Relaxed structures: TiSnO4

In TiSnO4, every Sn atom was replaced by Si, Ge, Zr or Hf. Each began in the structure of TiSnO4, and the atoms and the lattice relaxed within its symmetry.

TiSnO4 (I-4m2), relaxed in PBEsol+U (VASP):
{"group": "I-4m2", "cell": {"a": 3.883, "c": 10.244}, "sites": [["O", "4e", 0, 0, 0.3047], ["O", "4f", 0, 0.5, 0.543], ["Sn", "2d", 0, 0.5, 0.75], ["Ti", "2b", 0, 0, 0.5]]}

TiSnO4 (I-4m2), relaxed in MS-PBEl (VASP):
{"group": "I-4m2", "cell": {"a": 3.895, "c": 10.244}, "sites": [["O", "4e", 0, 0, 0.3049], ["O", "4f", 0, 0.5, 0.5425], ["Sn", "2d", 0, 0.5, 0.75], ["Ti", "2b", 0, 0, 0.5]]}

TiSiO4 (I-4m2), relaxed in PBEsol+U (VASP):
{"group": "I-4m2", "cell": {"a": 3.636, "c": 9.312}, "sites": [["O", "4e", 0, 0, 0.2821], ["O", "4f", 0, 0.5, 0.5626], ["Si", "2d", 0, 0.5, 0.75], ["Ti", "2b", 0, 0, 0.5]]}

TiSiO4 (I-4m2), relaxed in MS-PBEl (VASP):
{"group": "I-4m2", "cell": {"a": 3.629, "c": 9.345}, "sites": [["O", "4e", 0, 0, 0.2829], ["O", "4f", 0, 0.5, 0.5626], ["Si", "2d", 0, 0.5, 0.75], ["Ti", "2b", 0, 0, 0.5]]}

TiSiO4 (I-4m2), relaxed in r2SCAN+D3(BJ)-ATM (our DFT code):
{"group": "I-4m2", "cell": {"a": 3.592, "c": 9.263}, "sites": [["O", "4e", 0, 0, 0.2817], ["O", "4f", 0, 0.5, 0.5621], ["Si", "2d", 0, 0.5, 0.75], ["Ti", "2b", 0, 0, 0.5]]}

TiGeO4 (I-4m2), relaxed in MS-PBEl (VASP):
{"group": "I-4m2", "cell": {"a": 3.741, "c": 9.646}, "sites": [["Ge", "2d", 0, 0.5, 0.75], ["O", "4e", 0, 0, 0.2918], ["O", "4f", 0, 0.5, 0.554], ["Ti", "2b", 0, 0, 0.5]]}

TiGeO4 (I-4m2), relaxed in r2SCAN+D3(BJ)-ATM (our DFT code):
{"group": "I-4m2", "cell": {"a": 3.697, "c": 9.588}, "sites": [["Ge", "2d", 0, 0.5, 0.75], ["O", "4e", 0, 0, 0.2908], ["O", "4f", 0, 0.5, 0.5536], ["Ti", "2b", 0, 0, 0.5]]}

ZrTiO4 (I-4m2), relaxed in MS-PBEl (VASP):
{"group": "I-4m2", "cell": {"a": 3.916, "c": 10.262}, "sites": [["O", "4e", 0, 0, 0.3066], ["O", "4f", 0, 0.5, 0.5369], ["Ti", "2b", 0, 0, 0.5], ["Zr", "2d", 0, 0.5, 0.75]]}

ZrTiO4 (I-4m2), relaxed in r2SCAN+D3(BJ)-ATM (our DFT code):
{"group": "I-4m2", "cell": {"a": 3.891, "c": 10.144}, "sites": [["O", "4e", 0, 0, 0.3063], ["O", "4f", 0, 0.5, 0.5356], ["Ti", "2b", 0, 0, 0.5], ["Zr", "2d", 0, 0.5, 0.75]]}

HfTiO4 (I-4m2), relaxed in MS-PBEl (VASP):
{"group": "I-4m2", "cell": {"a": 3.905, "c": 10.116}, "sites": [["Hf", "2d", 0, 0.5, 0.75], ["O", "4e", 0, 0, 0.3036], ["O", "4f", 0, 0.5, 0.5381], ["Ti", "2b", 0, 0, 0.5]]}

HfTiO4 (I-4m2), relaxed in r2SCAN+D3(BJ)-ATM (our DFT code):
{"group": "I-4m2", "cell": {"a": 3.885, "c": 10.054}, "sites": [["Hf", "2d", 0, 0.5, 0.75], ["O", "4e", 0, 0, 0.3043], ["O", "4f", 0, 0.5, 0.5365], ["Ti", "2b", 0, 0, 0.5]]}

TiGeO4 (I-4m2), held on the lattice of TiSnO4, relaxed in r2SCAN (our DFT code):
{"group": "I-4m2", "cell": {"a": 3.855, "c": 10.199}, "sites": [["Ge", "2d", 0, 0.5, 0.75], ["O", "4e", 0, 0, 0.2986], ["O", "4f", 0, 0.5, 0.559], ["Ti", "2b", 0, 0, 0.5]]}

TiGeO4 (I-4m2), held on the lattice of TiSnO4, relaxed in PBEsol (our DFT code):
{"group": "I-4m2", "cell": {"a": 3.844, "c": 10.276}, "sites": [["Ge", "2d", 0, 0.5, 0.75], ["O", "4e", 0, 0, 0.3006], ["O", "4f", 0, 0.5, 0.5586], ["Ti", "2b", 0, 0, 0.5]]}

TiGeO4 (I-4m2), held on the lattice of TiSnO4, relaxed in MS-PBEl (VASP):
{"group": "I-4m2", "cell": {"a": 3.895, "c": 10.243}, "sites": [["Ge", "2d", 0, 0.5, 0.75], ["O", "4e", 0, 0, 0.2997], ["O", "4f", 0, 0.5, 0.559], ["Ti", "2b", 0, 0, 0.5]]}

TiGeO4 (I-4m2), held on the lattice of TiSnO4, relaxed in r2SCAN+D3(BJ)-ATM (our DFT code):
{"group": "I-4m2", "cell": {"a": 3.848, "c": 10.171}, "sites": [["Ge", "2d", 0, 0.5, 0.75], ["O", "4e", 0, 0, 0.2982], ["O", "4f", 0, 0.5, 0.5588], ["Ti", "2b", 0, 0, 0.5]]}
